Relaxed structures: RbNaAg2Te2

In RbNaAg2Te2, every Na atom was replaced by Li or K. Each began in the structure of RbNaAg2Te2, and the atoms and the lattice relaxed within its symmetry.

RbNaAg2Te2 (P-3m1), relaxed in PBEsol (VASP):
{"group": "P-3m1", "cell": {"a": 4.74, "c": 8.84}, "sites": [["Ag", "2d", "1/3", "2/3", 0.3204], ["Na", "1b", 0, 0, 0.5], ["Rb", "1a", 0, 0, 0], ["Te", "2d", "1/3", "2/3", 0.7183]]}

RbNaAg2Te2 (P-3m1), relaxed in r2SCAN (VASP):
{"group": "P-3m1", "cell": {"a": 4.797, "c": 8.98}, "sites": [["Ag", "2d", "1/3", "2/3", 0.3163], ["Na", "1b", 0, 0, 0.5], ["Rb", "1a", 0, 0, 0], ["Te", "2d", "1/3", "2/3", 0.7181]]}

RbNaAg2Te2 (P-3m1), relaxed in WC (Quantum ESPRESSO):
{"group": "P-3m1", "cell": {"a": 4.767, "c": 8.781}, "sites": [["Ag", "2d", "1/3", "2/3", 0.3261], ["Na", "1b", 0, 0, 0.5], ["Rb", "1a", 0, 0, 0], ["Te", "2d", "1/3", "2/3", 0.7183]]}

RbNaAg2Te2 (P-3m1), relaxed in vdW-DF3-opt2 (Quantum ESPRESSO):
{"group": "P-3m1", "cell": {"a": 4.809, "c": 8.715}, "sites": [["Ag", "2d", "1/3", "2/3", 0.3272], ["Na", "1b", 0, 0, 0.5], ["Rb", "1a", 0, 0, 0], ["Te", "2d", "1/3", "2/3", 0.7215]]}

RbNaAg2Te2 (P-3m1), relaxed in B1WC (VASP):
{"group": "P-3m1", "cell": {"a": 4.745, "c": 8.841}, "sites": [["Ag", "2d", "1/3", "2/3", 0.3188], ["Na", "1b", 0, 0, 0.5], ["Rb", "1a", 0, 0, 0], ["Te", "2d", "1/3", "2/3", 0.718]]}

RbNaAg2Te2 (P-3m1), relaxed in optB88-vdW (SIESTA):
{"group": "P-3m1", "cell": {"a": 4.877, "c": 8.604}, "sites": [["Ag", "2d", "1/3", "2/3", 0.3472], ["Na", "1b", 0, 0, 0.5], ["Rb", "1a", 0, 0, 0], ["Te", "2d", "1/3", "2/3", 0.7241]]}

RbLiAg2Te2 (P-3m1), unstable to distortion according to a learned potential, relaxed in PBEsol (VASP):
{"group": "P-3m1", "cell": {"a": 4.641, "c": 8.614}, "sites": [["Ag", "2d", "1/3", "2/3", 0.3771], ["Li", "1b", 0, 0, 0.5], ["Rb", "1a", 0, 0, 0], ["Te", "2d", "1/3", "2/3", 0.7192]]}

RbLiAg2Te2 (P-3m1), unstable to distortion according to a learned potential, relaxed in WC (Quantum ESPRESSO):
{"group": "P-3m1", "cell": {"a": 4.658, "c": 8.628}, "sites": [["Ag", "2d", "1/3", "2/3", 0.3776], ["Li", "1b", 0, 0, 0.5], ["Rb", "1a", 0, 0, 0], ["Te", "2d", "1/3", "2/3", 0.7201]]}

RbLiAg2Te2 (P-3m1), unstable to distortion according to a learned potential, relaxed in vdW-DF3-opt2 (Quantum ESPRESSO):
{"group": "P-3m1", "cell": {"a": 4.696, "c": 8.612}, "sites": [["Ag", "2d", "1/3", "2/3", 0.3761], ["Li", "1b", 0, 0, 0.5], ["Rb", "1a", 0, 0, 0], ["Te", "2d", "1/3", "2/3", 0.7232]]}

RbLiAg2Te2 (P-3m1), unstable to distortion according to a learned potential, relaxed in B1WC (VASP):
{"group": "P-3m1", "cell": {"a": 4.655, "c": 8.597}, "sites": [["Ag", "2d", "1/3", "2/3", 0.3733], ["Li", "1b", 0, 0, 0.5], ["Rb", "1a", 0, 0, 0], ["Te", "2d", "1/3", "2/3", 0.7182]]}

RbLiAg2Te2 (P-3m1), unstable to distortion according to a learned potential, relaxed in optB88-vdW (SIESTA):
{"group": "P-3m1", "cell": {"a": 4.751, "c": 8.648}, "sites": [["Ag", "2d", "1/3", "2/3", 0.3787], ["Li", "1b", 0, 0, 0.5], ["Rb", "1a", 0, 0, 0], ["Te", "2d", "1/3", "2/3", 0.7263]]}

RbKAg2Te2 (P-3m1), relaxed in WC (Quantum ESPRESSO):
{"group": "P-3m1", "cell": {"a": 4.753, "c": 9.917}, "sites": [["Ag", "2d", "1/3", "2/3", 0.2611], ["K", "1b", 0, 0, 0.5], ["Rb", "1a", 0, 0, 0], ["Te", "2d", "1/3", "2/3", 0.7415]]}

RbKAg2Te2 (P-3m1), relaxed in vdW-DF3-opt2 (Quantum ESPRESSO):
{"group": "P-3m1", "cell": {"a": 4.809, "c": 9.697}, "sites": [["Ag", "2d", "1/3", "2/3", 0.2632], ["K", "1b", 0, 0, 0.5], ["Rb", "1a", 0, 0, 0], ["Te", "2d", "1/3", "2/3", 0.7404]]}

RbKAg2Te2 (P-3m1), relaxed in B1WC (VASP):
{"group": "P-3m1", "cell": {"a": 4.736, "c": 9.926}, "sites": [["Ag", "2d", "1/3", "2/3", 0.2609], ["K", "1b", 0, 0, 0.5], ["Rb", "1a", 0, 0, 0], ["Te", "2d", "1/3", "2/3", 0.7415]]}

RbKAg2Te2 (P-3m1), relaxed in optB88-vdW (SIESTA):
{"group": "P-3m1", "cell": {"a": 4.877, "c": 9.635}, "sites": [["Ag", "2d", "1/3", "2/3", 0.264], ["K", "1b", 0, 0, 0.5], ["Rb", "1a", 0, 0, 0], ["Te", "2d", "1/3", "2/3", 0.7404]]}
